Crystal record: CaAuB (P-6m2)

This crystal was built from CaIrB (P-6m2) by replacing Ir by Au.

How was it computed?
The geometry is from r2SCAN (our DFT code, 500 eV cutoff) under symmetry constraints. Values from PBEsol (our DFT code) follow a separate relaxation.

Computing times, on virtual CPUs of a shared AMD EPYC server
Method | k-points | One run
r2SCAN (our DFT code) | 12×12×8 | 32 s on 1 CPU
r2SCAN (VASP) | 12×12×8 | not given
PBEsol (our DFT code) | 12×12×8 | 22 s on 1 CPU
r2SCAN+rVV10 (VASP) | 12×12×8 | not given
HSE06 (our DFT code) | 10×10×7 | 82 s on 2 CPUs
HISS (our DFT code) | 10×10×7 | 76 s on 2 CPUs
RPA@r2SCAN (VASP) | n/a | not given
One run is the wall time to compute the 3-atom cell from scratch, at fixed geometry with those k-points, plus any analysis of its bands, orbitals and charges, which differs between methods. The RPA's time for a cell covers about twenty starts of its program, on the primitive cell and several k-meshes, which count as one run.

The plasma energy is the unscreened one, from the bands' slopes on the Fermi surface, which was sampled on a fine grid of its own, and not on the k-mesh. It is not the plasmon's energy, which is shifted by transitions between bands. Among metals that have been measured, Drude fits to optical data mostly come within 10% of such values for simple and noble metals. They are up to about 40% lower for transition metals and their compounds, and lower still for strongly correlated ones. The mean over directions is a root mean square, and can be far from the value in any one direction: here the values in the basal plane and along c differ by a factor of up to 2.1. Spin-orbit coupling can matter with Au: in tests on metals with 5d elements, it lowered the plasma energy by 5% typically and 17% at most. The product ρλ of resistivity and mean free path follows from the Fermi surface alone, which was sampled on a fine grid of its own, and not on the k-mesh. It assumes one mean free path λ for all electrons, and gives neither ρ nor λ by itself. The smaller it is, the less resistivity a thin film's or wire's surfaces add. As a guide to real films it is rough: among metals that have been measured, fits to resistivity against thickness match it for some, and are larger for most, at times tenfold. The mean over directions is a harmonic one, and can be far from the value in any one direction: here the values in the basal plane and along c differ by a factor of up to 2.7. Spin-orbit coupling can matter with Au: in tests on W and Pt, it raised ρλ by 10 to 25%.

What does the calculation predict?
Property | r2SCAN | PBEsol
Formation energy (eV/atom) | −0.171 | −0.137
Volume per atom (Å³) | 18.15 | 17.75
Drude plasma energy (mean over directions), in eV | 6.55 | 6.46
Resistivity times mean free path, ρλ (mean over directions), in 10⁻¹⁶ Ω m² | 9.15 | 9.01

It has no band gap in r2SCAN. It has none in HSE06 or HISS either. N12 in the program VASP disagrees on the formation energy, giving 0.046 eV/atom.

What is known of its stability?
At 0 K, PBEsol finds an imaginary vibration in a supercell of 144 atoms, which may only come from too few k-points, though N12 in the program VASP finds no imaginary vibration at the zone centre. The RPA's numerical error is about 5 meV per atom in a crystal with a clear gap and 15 in one without, or at times three times that, so it doesn't resolve smaller differences. In RPA@r2SCAN (VASP), at the r2SCAN geometry, this crystal's formation energy from the elements is −0.055 eV/atom.

Where are the atoms?
The crystal is hexagonal, P-6m2 (No. 187), with a = 3.833 Å, c = 4.279 Å. Its sites are B 1f (2/3, 1/3, 1/2); Ca 1a (0, 0, 0); Au 1d (1/3, 2/3, 1/2).